Relaxed structures: Bi3SbO2S4

Hydrostatic pressure was applied to Bi3SbO2S4. The atoms and the lattice relaxed at each pressure.

Bi3SbO2S4 (Cm), at 1.5 GPa, relaxed in r2SCAN (VASP):
{"group": "Cm", "cell": {"a": 10.896, "b": 4.005, "c": 10.587, "beta": 104.17}, "sites": [["Bi", "2a", 0.1053, 0, 0.3863], ["Bi", "2a", 0.204, 0, 0.857], ["Bi", "2a", 0.2929, 0.5, 0.1413], ["O", "2a", 0.2235, 0, 0.0657], ["O", "2a", 0.275, 0.5, 0.9328], ["S", "2a", 0.0686, 0.5, 0.2038], ["S", "2a", 0.1668, 0.5, 0.5957], ["S", "2a", 0.3438, 0, 0.412], ["S", "2a", 0.4269, 0, 0.789], ["Sb", "2a", 0.3933, 0.5, 0.6162]]}

Bi3SbO2S4 (Cm), at 1.5 GPa, relaxed in PBEsol (GPAW):
{"group": "Cm", "cell": {"a": 10.629, "b": 3.881, "c": 10.655, "beta": 106.07}, "sites": [["Bi", "2a", 0.0949, 0, 0.3889], ["Bi", "2a", 0.2133, 0, 0.8546], ["Bi", "2a", 0.2833, 0.5, 0.143], ["O", "2a", 0.2026, 0, 0.057], ["O", "2a", 0.295, 0.5, 0.9409], ["S", "2a", 0.0502, 0.5, 0.203], ["S", "2a", 0.1704, 0.5, 0.5999], ["S", "2a", 0.3414, 0, 0.4088], ["S", "2a", 0.4455, 0, 0.7898], ["Sb", "2a", 0.4034, 0.5, 0.6141]]}

Bi3SbO2S4 (Cm), at 3 GPa, relaxed in r2SCAN (VASP):
{"group": "Cm", "cell": {"a": 10.763, "b": 3.908, "c": 10.634, "beta": 106.61}, "sites": [["Bi", "2a", 0.0975, 0, 0.3851], ["Bi", "2a", 0.2136, 0, 0.8549], ["Bi", "2a", 0.2827, 0.5, 0.1429], ["O", "2a", 0.2057, 0, 0.0577], ["O", "2a", 0.2918, 0.5, 0.9405], ["S", "2a", 0.0519, 0.5, 0.1989], ["S", "2a", 0.1717, 0.5, 0.5979], ["S", "2a", 0.3402, 0, 0.4104], ["S", "2a", 0.4433, 0, 0.7939], ["Sb", "2a", 0.4016, 0.5, 0.6178]]}

Bi3SbO2S4 (Cm), at 3 GPa, relaxed in PBEsol (GPAW):
{"group": "Cm", "cell": {"a": 10.535, "b": 3.831, "c": 10.609, "beta": 107.28}, "sites": [["Bi", "2a", 0.0907, 0, 0.3877], ["Bi", "2a", 0.2176, 0, 0.854], ["Bi", "2a", 0.2788, 0.5, 0.1436], ["O", "2a", 0.1942, 0, 0.0526], ["O", "2a", 0.3031, 0.5, 0.9453], ["S", "2a", 0.0417, 0.5, 0.1988], ["S", "2a", 0.1726, 0.5, 0.6009], ["S", "2a", 0.3398, 0, 0.4079], ["S", "2a", 0.4537, 0, 0.7938], ["Sb", "2a", 0.4077, 0.5, 0.6154]]}

Bi3SbO2S4 (Cm), at 4.5 GPa, relaxed in r2SCAN (VASP):
{"group": "Cm", "cell": {"a": 10.669, "b": 3.854, "c": 10.61, "beta": 107.8}, "sites": [["Bi", "2a", 0.093, 0, 0.3844], ["Bi", "2a", 0.2188, 0, 0.8544], ["Bi", "2a", 0.2773, 0.5, 0.1433], ["O", "2a", 0.1965, 0, 0.0527], ["O", "2a", 0.3005, 0.5, 0.9453], ["S", "2a", 0.043, 0.5, 0.1956], ["S", "2a", 0.1744, 0.5, 0.5993], ["S", "2a", 0.3383, 0, 0.4092], ["S", "2a", 0.4521, 0, 0.7971], ["Sb", "2a", 0.4063, 0.5, 0.6187]]}

Bi3SbO2S4 (Cm), at 4.5 GPa, relaxed in PBEsol (GPAW):
{"group": "Cm", "cell": {"a": 10.463, "b": 3.792, "c": 10.555, "beta": 108.17}, "sites": [["Bi", "2a", 0.0875, 0, 0.3867], ["Bi", "2a", 0.2214, 0, 0.8537], ["Bi", "2a", 0.2748, 0.5, 0.1439], ["O", "2a", 0.1875, 0, 0.0488], ["O", "2a", 0.3094, 0.5, 0.9491], ["S", "2a", 0.0352, 0.5, 0.1952], ["S", "2a", 0.1744, 0.5, 0.6018], ["S", "2a", 0.3385, 0, 0.4071], ["S", "2a", 0.4601, 0, 0.7971], ["Sb", "2a", 0.4111, 0.5, 0.6165]]}

Bi3SbO2S4 (Cm), at 6 GPa, relaxed in r2SCAN (VASP):
{"group": "Cm", "cell": {"a": 10.591, "b": 3.817, "c": 10.566, "beta": 108.57}, "sites": [["Bi", "2a", 0.0898, 0, 0.3839], ["Bi", "2a", 0.2224, 0, 0.8541], ["Bi", "2a", 0.2735, 0.5, 0.1435], ["O", "2a", 0.1903, 0, 0.0492], ["O", "2a", 0.3064, 0.5, 0.9488], ["S", "2a", 0.0369, 0.5, 0.1931], ["S", "2a", 0.1761, 0.5, 0.6003], ["S", "2a", 0.337, 0, 0.4084], ["S", "2a", 0.4581, 0, 0.7995], ["Sb", "2a", 0.4096, 0.5, 0.6193]]}

Bi3SbO2S4 (Cm), at 6 GPa, relaxed in PBEsol (GPAW):
{"group": "Cm", "cell": {"a": 10.4, "b": 3.761, "c": 10.499, "beta": 108.82}, "sites": [["Bi", "2a", 0.085, 0, 0.3859], ["Bi", "2a", 0.2244, 0, 0.8534], ["Bi", "2a", 0.2717, 0.5, 0.1442], ["O", "2a", 0.1826, 0, 0.0459], ["O", "2a", 0.3142, 0.5, 0.9521], ["S", "2a", 0.0303, 0.5, 0.1923], ["S", "2a", 0.1757, 0.5, 0.6025], ["S", "2a", 0.3376, 0, 0.4065], ["S", "2a", 0.4648, 0, 0.7998], ["Sb", "2a", 0.4137, 0.5, 0.6173]]}
